Trigonal La4RhLi2In from first principles

This crystal was derived from La4RhAg2In (R-3m) by replacing Ag by Li.

Method
r2SCAN: meta-GGA DFT (VASP), gave the structure
PBEsol: plane-wave DFT (VASP), relaxed for itself
MACE-MPA-0: machine-learned potential, relaxed for itself

Computing times, on virtual CPUs of a shared Intel Xeon server
Method | k-points | One run
r2SCAN (VASP) | 9×9×9 | 3.2 min on 12 CPUs
PBEsol (VASP) | 9×9×9 | 3.4 min on 6 CPUs
MACE-MPA-0 | n/a | under 1 s on 1 CPU
One run is the wall time to compute the 8-atom cell from scratch, at fixed geometry with those k-points, plus any analysis of its bands, orbitals and charges, which differs between methods.

The density of states is a broadened average over interpolated bands, and can be 20% or more from the value at the Fermi level itself.

Structure
data_La4RhLi2In
_symmetry_space_group_name_H-M 'R-3m'
_symmetry_Int_Tables_number 166
_cell_length_a 5.415
_cell_length_b 5.415
_cell_length_c 25.988
_cell_angle_alpha 90
_cell_angle_beta 90
_cell_angle_gamma 120
loop_
_atom_site_label
_atom_site_fract_x
_atom_site_fract_y
_atom_site_fract_z
Rh1 0 0 0
Li1 0 0 0.2348
In1 0 0 0.5
La1 0 0 0.1088
La2 0 0 0.3662

Stability
At 0 K, MACE-MPA-0 finds a vibration that is very soft or unstable.

Properties
Property | Method and value
Formation energy (eV/atom) | r2SCAN gives −0.380, PBEsol gives −0.290, MACE-MPA-0 gives −0.323
Volume per atom (Å³) | r2SCAN gives 27.49, PBEsol gives 26.13, MACE-MPA-0 gives 27.23
Bulk modulus (GPa) | MACE-MPA-0 gives 33
Density of states at E_F (states/eV per atom) | r2SCAN gives 0.84, PBEsol gives 0.92

It has no band gap in r2SCAN, and the states at the Fermi level are mainly La d.